Crystal record: Ta4NbC4 (I4/m)

The starting structure is a calculated one from the Alexandria database (agm006044737).

Method
Our DFT code relaxed the cell in r2SCAN, with our DFT code's soft PAW datasets, plane waves to 500 eV, Gaussian smearing of 0.1 eV. A copy was also relaxed with PBEsol (our DFT code) and the machine-learned potential PET-OMat-S.

Computing times, on virtual CPUs of a shared AMD EPYC server
Method | k-points | One run
r2SCAN (our DFT code) | 8×8×8 | 49 s on 1 CPU
r2SCAN (VASP) | 8×8×8 | not given
PBEsol (our DFT code) | 8×8×8 | 35 s on 1 CPU
rMS-RPBEl (VASP) | 8×8×8 | not given
r2SCAN+SOC (our DFT code) | 8×8×8 | 77 s on 2 CPUs
HSE06 (our DFT code) | 8×8×8 | 58 s on 8 CPUs
HISS+SOC (our DFT code) | 8×8×8 | 3.9 min on 16 CPUs
PET-OMat-S | n/a | under 1 s on 1 CPU
PBEsol+DMFT (w2dynamics) | 10×10×10 | not given
One run is the wall time to compute the 9-atom cell from scratch, at fixed geometry with those k-points, plus any analysis of its bands, orbitals and charges, which differs between methods. DMFT's k-points and times are for primitive cells, which can have fewer atoms, and one run covers its bands and all the iterations of its loop.

The formation energy's elemental references include diamond-cubic C. The density of states is a broadened average over interpolated bands, and can be 20% or more from the value at the Fermi level itself.

Structure
The crystal is tetragonal, I4/m (No. 87), with a = 6.993 Å, c = 4.475 Å. Its sites are C 8h (0.302, 0.099, 0); Nb 2a (0, 0, 0); Ta 8h (0.192, 0.392, 0).

Properties
Property | r2SCAN | PBEsol | PET-OMat-S
Formation energy (eV/atom) | −0.751 | −0.702 | −0.671
Volume per atom (Å³) | 12.16 | 11.96 | 12.33
Bulk modulus (GPa) | n/a | 288 | 277
Density of states at E_F (states/eV per atom) | 0.32 | 0.34 | n/a
Shear modulus (GPa) | n/a | 186 | 161
Debye temperature from elasticity (K) | n/a | 538 | 506
Highest phonon at Γ (cm⁻¹) | n/a | 726 | 704

It has no band gap in r2SCAN, and the states at the Fermi level are mainly Ta d and Nb d. It has none in HSE06 or HISS+SOC either. Dynamical mean-field theory (PBEsol+DMFT in w2dynamics; U = 3 eV and J = 0.48 eV on Nb d) describes the paramagnet at 600 K. Such results depend on U and J. The paramagnet is a Fermi liquid. It has a mass enhancement of 1.0 and no large unscreened d moment.

Stability
At 0 K, PBEsol finds no imaginary vibration at the zone centre.